Relaxed structures: InBSb2

In InBSb2 at 3 GPa, every In atom was replaced by Al or Ga. Each began in the structure of InBSb2, and the atoms and the lattice relaxed at 3 GPa within its symmetry.

AlBSb2 (R3m), at 3 GPa, relaxed in r2SCAN (VASP):
{"group": "R3m", "cell": {"a": 3.97, "c": 20.103}, "sites": [["Al", "3a", 0, 0, 0.5019], ["B", "3a", 0, 0, 0.001], ["Sb", "3a", 0, 0, 0.1141], ["Sb", "3a", 0, 0, 0.6331]]}

GaBSb2 (R3m), at 3 GPa, relaxed in r2SCAN (VASP):
{"group": "R3m", "cell": {"a": 3.963, "c": 19.808}, "sites": [["B", "3a", 0, 0, 0.0007], ["Ga", "3a", 0, 0, 0.5016], ["Sb", "3a", 0, 0, 0.1152], ["Sb", "3a", 0, 0, 0.6325]]}

GaBSb2 (R3m), at 3 GPa, relaxed in PBEsol (VASP):
{"group": "R3m", "cell": {"a": 3.933, "c": 19.776}, "sites": [["B", "3a", 0, 0, 0.0003], ["Ga", "3a", 0, 0, 0.5023], ["Sb", "3a", 0, 0, 0.1145], ["Sb", "3a", 0, 0, 0.6329]]}
